Relaxed structures: SnGe5Se2Te4

The amount of C in SnGe5Se2Te4 was varied, by putting it in place of one Ge atom (site 2 of 5) in cells of 24 and 12 atoms. In each cell the atoms and the lattice relaxed.

C substituting for Ge (site 2 of 5) in SnGe5Se2Te4 (Cm), 10% C, relaxed in PBEsol (GPAW):
24
Lattice="-0.009 8.1419 0.0054 2.3953 -4.0784 -6.9973 -10.5205 2.0472 0.0786" pbc="T T T"
Ge -1.124 -2.041 -6.958
Ge -4.544 0.057 -6.762
Ge -8.151 2.044 -6.81
Ge -4.489 4.009 -6.751
Ge -8.151 6.091 -6.829
Te -0.138 0.082 -5.188
Te -0.127 3.994 -5.17
Se -6.903 0.065 -4.946
Se -3.527 2.032 -4.871
Se -6.837 4.027 -4.928
Se -3.513 6.11 -4.874
Sn 1.14 -2.021 -3.577
Ge -2.418 -0.006 -3.557
Ge -5.73 2.018 -3.556
Ge -2.439 4.058 -3.56
Ge -5.784 6.122 -3.576
Sn -9.167 4.057 -3.403
Te -1.195 2.033 -1.451
Te -1.404 6.116 -1.455
Te -4.589 4.318 -1.437
Te -4.575 7.916 -1.435
Te -8.068 2.03 -1.251
Te -8.138 6.138 -1.283
C -3.501 6.113 -0.604

C substituting for Ge (site 2 of 5) in SnGe5Se2Te4 (Cm), 20% C, relaxed in PBEsol (GPAW):
12
Lattice="0 3.9679 0 -2.3828 0 7.1382 10.3158 -1.9839 -0.1305" pbc="T T T"
Ge 10.249 1.984 0.006
Ge 3.565 1.984 0.139
Te 7.792 1.984 1.654
Se 4.503 0 2.135
Se 1.233 1.984 2.083
Sn 9.094 0 3.329
Ge 5.593 1.984 3.394
Ge 2.308 0 3.459
Te 6.611 0 5.584
Te 3.577 1.984 5.655
Te -0.014 0 5.782
C 4.579 0 6.47
